Relaxed structures: Ni6TlAlN2

Biaxial strain was applied to Ni6TlAlN2 in the (001) plane. Positive strain is tensile. The atoms and the rest of the lattice relaxed, so that the only stress is the imposed one.

Ni6TlAlN2 (P4/mmm), +0.75% biaxial strain in the (001) plane, relaxed in PBEsol:
{"group": "P4/mmm", "cell": {"a": 3.811, "c": 7.549}, "sites": [["Al", "1a", 0, 0, 0], ["N", "2h", 0.5, 0.5, 0.2493], ["Ni", "1c", 0.5, 0.5, 0], ["Ni", "1d", 0.5, 0.5, 0.5], ["Ni", "4i", 0, 0.5, 0.2283], ["Tl", "1b", 0, 0, 0.5]]}

Ni6TlAlN2 (P4/mmm), +1.5% biaxial strain in the (001) plane, relaxed in PBEsol:
{"group": "P4/mmm", "cell": {"a": 3.839, "c": 7.496}, "sites": [["Al", "1a", 0, 0, 0], ["N", "2h", 0.5, 0.5, 0.2493], ["Ni", "1c", 0.5, 0.5, 0], ["Ni", "1d", 0.5, 0.5, 0.5], ["Ni", "4i", 0, 0.5, 0.2284], ["Tl", "1b", 0, 0, 0.5]]}

Ni6TlAlN2 (P4/mmm), +2.25% biaxial strain in the (001) plane, relaxed in PBEsol:
{"group": "P4/mmm", "cell": {"a": 3.867, "c": 7.448}, "sites": [["Al", "1a", 0, 0, 0], ["N", "2h", 0.5, 0.5, 0.2492], ["Ni", "1c", 0.5, 0.5, 0], ["Ni", "1d", 0.5, 0.5, 0.5], ["Ni", "4i", 0, 0.5, 0.2283], ["Tl", "1b", 0, 0, 0.5]]}

Ni6TlAlN2 (P4/mmm), +2.25% biaxial strain in the (001) plane, other dimensions held, relaxed in PBEsol:
{"group": "P4/mmm", "cell": {"a": 3.867, "c": 7.607}, "sites": [["Al", "1a", 0, 0, 0], ["N", "2h", 0.5, 0.5, 0.2491], ["Ni", "1c", 0.5, 0.5, 0], ["Ni", "1d", 0.5, 0.5, 0.5], ["Ni", "4i", 0, 0.5, 0.2268], ["Tl", "1b", 0, 0, 0.5]]}
